Relaxed structures: KVO2

In KVO2, every K atom was replaced by Rb or Cs. Each began in the structure of KVO2, and the atoms and the lattice relaxed within its symmetry.

RbVO2 (P4/mmm), spin-polarized, unstable to distortion according to a learned potential, relaxed in PBEsol (GPAW):
{"group": "P4/mmm", "cell": {"a": 3.45, "c": 4.819}, "sites": [["O", "1b", 0, 0, 0.5], ["O", "1c", 0.5, 0.5, 0], ["Rb", "1a", 0, 0, 0], ["V", "1d", 0.5, 0.5, 0.5]]}

RbVO2 (P4/mmm), held on the lattice of KVO2, spin-polarized, relaxed in PBEsol (GPAW):
{"group": "P4/mmm", "cell": {"a": 3.334, "c": 4.466}, "sites": [["O", "1b", 0, 0, 0.5], ["O", "1c", 0.5, 0.5, 0], ["Rb", "1a", 0, 0, 0], ["V", "1d", 0.5, 0.5, 0.5]]}
